Computed properties of Mo2AsP (Pmn21)

The starting structure is that of MoAs (Pnma), with half of the As replaced by P in one ordered arrangement.

How was it computed?
PBE: plane-wave DFT (VASP), gave the structure
MACE-MPA-0: machine-learned potential, relaxed for itself
r2SCAN: meta-GGA DFT (VASP), at the PBE geometry

Computing times, on virtual CPUs of a shared server
Method | k-points | One run
PBE (VASP) | 12×7×6 | 2.4 min on 1 CPU
r2SCAN (VASP) | 12×7×6 | 3.1 min on 2 CPUs
MACE-MPA-0 | n/a | under 1 s on 1 CPU
One run is the wall time to compute the 8-atom cell from scratch, at fixed geometry with those k-points, plus any analysis of its bands, orbitals and charges, which differs between methods.

The density of states is a broadened average over interpolated bands, and can be 20% or more from the value at the Fermi level itself. The formation energy's elemental references include orthorhombic P.

What does the calculation predict?
Formation energy (eV/atom): PBE gives −0.405, MACE-MPA-0 gives −0.444
Volume per atom (Å³): PBE gives 15.53, MACE-MPA-0 gives 15.36
Bulk modulus (GPa): PBE gives 183, MACE-MPA-0 gives 210
Density of states at E_F (states/eV per atom): PBE gives 0.57, r2SCAN gives 0.50
Shear modulus (GPa): PBE gives 97, MACE-MPA-0 gives 114
Debye temperature from elasticity (K): PBE gives 465, MACE-MPA-0 gives 502
Highest phonon at Γ (cm⁻¹): PBE gives 383, MACE-MPA-0 gives 345

It has no band gap in PBE, and the states at the Fermi level are mainly Mo d.

What is known of its stability?
At 0 K, PBE finds no imaginary vibration at the zone centre.

Where are the atoms?
The crystal is orthorhombic (Pmn21). Its primitive cell in extended XYZ format, in Å:
8
Lattice="3.3103 0 0 0 5.8986 0 0 0 6.3639" pbc="T T T"
P 1.655 0.371 5.939
P 0 5.528 2.757
As 0 2.589 0.422
As 1.655 3.309 3.604
Mo 1.655 1.317 1.991
Mo 0 1.469 4.376
Mo 1.655 4.429 1.194
Mo 0 4.582 5.173